Crystal record: BaMg4Al3 (P4/mmm)

This crystal was modelled from BaMg4Ga3 (P4/mmm) by replacing Ga by Al.

The geometry is from r2SCAN (our DFT code, 500 eV cutoff) under symmetry constraints. Values from PBEsol (our DFT code) and the machine-learned potential SevenNet-0 follow a separate relaxation.

Computing times, on virtual CPUs of a shared AMD EPYC server
Method | k-points | One run
r2SCAN (our DFT code) | 8×8×4 | 45 s on 1 CPU
PBEsol (our DFT code) | 8×8×4 | 30 s on 1 CPU
TM (VASP) | 8×8×4 | not given
SCAN (GPAW) | 8×8×4 | not given
HSE06 (our DFT code) | 7×7×3 | 42 s on 4 CPUs
HSE12 (our DFT code) | 7×7×3 | 37 s on 4 CPUs
SevenNet-0 | n/a | under 1 s on 1 CPU
One run is the wall time to compute the 8-atom cell from scratch, at fixed geometry with those k-points, plus any analysis of its bands, orbitals and charges, which differs between methods.

The resistivity is only the part that phonons cause in a perfect, ordered crystal, by the Boltzmann equation with harmonic phonons and no thermal expansion. In tests, half of 74 compounds measured 1.1 to 2 times r2SCAN's value, or 1.2 to 2.1 times PBEsol's, in part from their defects. A quarter measured more, carbides often several times as much, and a few about a third less than was computed. The mean over directions is the inverse of the mean conductivity, and is near a polycrystal's value. The density of states is a broadened average over interpolated bands, and can be 20% or more from the value at the Fermi level itself.

The crystal is tetragonal, P4/mmm (No. 123), with a = 4.763 Å, c = 9.221 Å. Its sites are Mg 4i (0, 1/2, 0.326); Al 1b (0, 0, 1/2), 2h (1/2, 1/2, 0.141); Ba 1a (0, 0, 0).

At 0 K, r2SCAN finds no imaginary vibration in a supercell of 144 atoms, though SevenNet-0 finds a vibration that is very soft or unstable.

Property | r2SCAN | PBEsol | SevenNet-0
Formation energy (eV/atom) | −0.070 | −0.044 | −0.042
Volume per atom (Å³) | 26.15 | 25.52 | 26.92
Resistivity from phonons at 300 K (mean over directions), in μΩ cm | 16.4 | 16.9 | n/a
Bulk modulus (GPa) | n/a | 40 | 33
Density of states at E_F (states/eV per atom) | 0.46 | 0.49 | n/a
Shear modulus (GPa) | n/a | 26 | 12

It has no band gap in r2SCAN. It has none in HSE06 or HSE12 either.